Relaxed structures: InBiV2O8

In InBiV2O8, every V atom was replaced by Nb, Sb or Ta. Each began in the structure of InBiV2O8, and the atoms and the lattice relaxed within its symmetry.

InBiV2O8 (I-4), relaxed in HSE06 (VASP):
{"group": "I-4", "cell": {"a": 5.002, "c": 11.318}, "sites": [["Bi", "2c", 0, 0.5, 0.25], ["In", "2a", 0, 0, 0], ["O", "8g", 0.1389, 0.2481, 0.8323], ["O", "8g", 0.1569, 0.7461, 0.4248], ["V", "2b", 0, 0, 0.5], ["V", "2d", 0, 0.5, 0.75]]}

InBiV2O8 (I-4), relaxed in PBEsol (VASP):
{"group": "I-4", "cell": {"a": 5.01, "c": 11.234}, "sites": [["Bi", "2c", 0, 0.5, 0.25], ["In", "2a", 0, 0, 0], ["O", "8g", 0.1406, 0.2472, 0.8341], ["O", "8g", 0.1581, 0.7452, 0.4232], ["V", "2b", 0, 0, 0.5], ["V", "2d", 0, 0.5, 0.75]]}

InBiV2O8 (I-4), relaxed in r2SCAN (VASP):
{"group": "I-4", "cell": {"a": 5.021, "c": 11.282}, "sites": [["Bi", "2c", 0, 0.5, 0.25], ["In", "2a", 0, 0, 0], ["O", "8g", 0.1403, 0.2475, 0.8336], ["O", "8g", 0.1583, 0.7456, 0.4238], ["V", "2b", 0, 0, 0.5], ["V", "2d", 0, 0.5, 0.75]]}

InBiV2O8 (I-4), relaxed in GAM (VASP):
{"group": "I-4", "cell": {"a": 5.077, "c": 11.664}, "sites": [["Bi", "2c", 0, 0.5, 0.25], ["In", "2a", 0, 0, 0], ["O", "8g", 0.1403, 0.2487, 0.8306], ["O", "8g", 0.157, 0.7459, 0.4262], ["V", "2b", 0, 0, 0.5], ["V", "2d", 0, 0.5, 0.75]]}

InBiNb2O8 (I-4), unstable to distortion according to a learned potential, relaxed in PBEsol (VASP):
{"group": "I-4", "cell": {"a": 5.189, "c": 10.946}, "sites": [["Bi", "2c", 0, 0.5, 0.25], ["In", "2a", 0, 0, 0], ["Nb", "2b", 0, 0, 0.5], ["Nb", "2d", 0, 0.5, 0.75], ["O", "8g", 0.1736, 0.2524, 0.8442], ["O", "8g", 0.1908, 0.7531, 0.4128]]}

InBiNb2O8 (I-4), unstable to distortion according to a learned potential, relaxed in r2SCAN (VASP):
{"group": "I-4", "cell": {"a": 5.202, "c": 11.035}, "sites": [["Bi", "2c", 0, 0.5, 0.25], ["In", "2a", 0, 0, 0], ["Nb", "2b", 0, 0, 0.5], ["Nb", "2d", 0, 0.5, 0.75], ["O", "8g", 0.1716, 0.2513, 0.843], ["O", "8g", 0.1891, 0.7516, 0.4143]]}

InBiNb2O8 (I-4), unstable to distortion according to a learned potential, relaxed in GAM (VASP):
{"group": "I-4", "cell": {"a": 5.261, "c": 11.419}, "sites": [["Bi", "2c", 0, 0.5, 0.25], ["In", "2a", 0, 0, 0], ["Nb", "2b", 0, 0, 0.5], ["Nb", "2d", 0, 0.5, 0.75], ["O", "8g", 0.163, 0.2495, 0.8382], ["O", "8g", 0.1789, 0.7482, 0.4187]]}

InBiSb2O8 (I-4), unstable to distortion according to a learned potential, relaxed in PBEsol (VASP):
{"group": "I-4", "cell": {"a": 5.206, "c": 11.133}, "sites": [["Bi", "2c", 0, 0.5, 0.25], ["In", "2a", 0, 0, 0], ["O", "8g", 0.1858, 0.2522, 0.8446], ["O", "8g", 0.2001, 0.7483, 0.4129], ["Sb", "2b", 0, 0, 0.5], ["Sb", "2d", 0, 0.5, 0.75]]}

InBiSb2O8 (I-4), unstable to distortion according to a learned potential, relaxed in r2SCAN (VASP):
{"group": "I-4", "cell": {"a": 5.206, "c": 11.219}, "sites": [["Bi", "2c", 0, 0.5, 0.25], ["In", "2a", 0, 0, 0], ["O", "8g", 0.1795, 0.2501, 0.8423], ["O", "8g", 0.1948, 0.7468, 0.4153], ["Sb", "2b", 0, 0, 0.5], ["Sb", "2d", 0, 0.5, 0.75]]}

InBiSb2O8 (I-4), unstable to distortion according to a learned potential, relaxed in GAM (VASP):
{"group": "I-4", "cell": {"a": 5.255, "c": 11.643}, "sites": [["Bi", "2c", 0, 0.5, 0.25], ["In", "2a", 0, 0, 0], ["O", "8g", 0.1734, 0.2486, 0.8367], ["O", "8g", 0.1869, 0.7435, 0.4202], ["Sb", "2b", 0, 0, 0.5], ["Sb", "2d", 0, 0.5, 0.75]]}

InBiTa2O8 (I-4), unstable to distortion according to a learned potential, relaxed in PBEsol (VASP):
{"group": "I-4", "cell": {"a": 5.198, "c": 10.898}, "sites": [["Bi", "2c", 0, 0.5, 0.25], ["In", "2a", 0, 0, 0], ["O", "8g", 0.1773, 0.2539, 0.8459], ["O", "8g", 0.1947, 0.756, 0.4108], ["Ta", "2b", 0, 0, 0.5], ["Ta", "2d", 0, 0.5, 0.75]]}

InBiTa2O8 (I-4), unstable to distortion according to a learned potential, relaxed in r2SCAN (VASP):
{"group": "I-4", "cell": {"a": 5.209, "c": 11.005}, "sites": [["Bi", "2c", 0, 0.5, 0.25], ["In", "2a", 0, 0, 0], ["O", "8g", 0.1738, 0.2522, 0.8443], ["O", "8g", 0.1915, 0.7537, 0.4127], ["Ta", "2b", 0, 0, 0.5], ["Ta", "2d", 0, 0.5, 0.75]]}

InBiTa2O8 (I-4), unstable to distortion according to a learned potential, relaxed in GAM (VASP):
{"group": "I-4", "cell": {"a": 5.27, "c": 11.386}, "sites": [["Bi", "2c", 0, 0.5, 0.25], ["In", "2a", 0, 0, 0], ["O", "8g", 0.1637, 0.25, 0.8392], ["O", "8g", 0.1797, 0.7499, 0.4172], ["Ta", "2b", 0, 0, 0.5], ["Ta", "2d", 0, 0.5, 0.75]]}

InBiTa2O8 (I-4), held on the lattice of InBiV2O8, relaxed in HSE06 (VASP):
{"group": "I-4", "cell": {"a": 5.002, "c": 11.32}, "sites": [["Bi", "2c", 0, 0.5, 0.25], ["In", "2a", 0, 0, 0], ["O", "8g", 0.1881, 0.2605, 0.844], ["O", "8g", 0.1974, 0.7445, 0.4158], ["Ta", "2b", 0, 0, 0.5], ["Ta", "2d", 0, 0.5, 0.75]]}

InBiTa2O8 (I-4), held on the lattice of InBiV2O8, relaxed in PBEsol (VASP):
{"group": "I-4", "cell": {"a": 5.01, "c": 11.234}, "sites": [["Bi", "2c", 0, 0.5, 0.25], ["In", "2a", 0, 0, 0], ["O", "8g", 0.1917, 0.263, 0.8463], ["O", "8g", 0.2001, 0.7454, 0.4139], ["Ta", "2b", 0, 0, 0.5], ["Ta", "2d", 0, 0.5, 0.75]]}

InBiTa2O8 (I-4), held on the lattice of InBiV2O8, relaxed in r2SCAN (VASP):
{"group": "I-4", "cell": {"a": 5.021, "c": 11.283}, "sites": [["Bi", "2c", 0, 0.5, 0.25], ["In", "2a", 0, 0, 0], ["O", "8g", 0.1871, 0.2596, 0.845], ["O", "8g", 0.1976, 0.7453, 0.4149], ["Ta", "2b", 0, 0, 0.5], ["Ta", "2d", 0, 0.5, 0.75]]}

InBiTa2O8 (I-4), held on the lattice of InBiV2O8, relaxed in GAM (VASP):
{"group": "I-4", "cell": {"a": 5.077, "c": 11.669}, "sites": [["Bi", "2c", 0, 0.5, 0.25], ["In", "2a", 0, 0, 0], ["O", "8g", 0.1762, 0.2544, 0.8393], ["O", "8g", 0.1878, 0.7432, 0.4195], ["Ta", "2b", 0, 0, 0.5], ["Ta", "2d", 0, 0.5, 0.75]]}
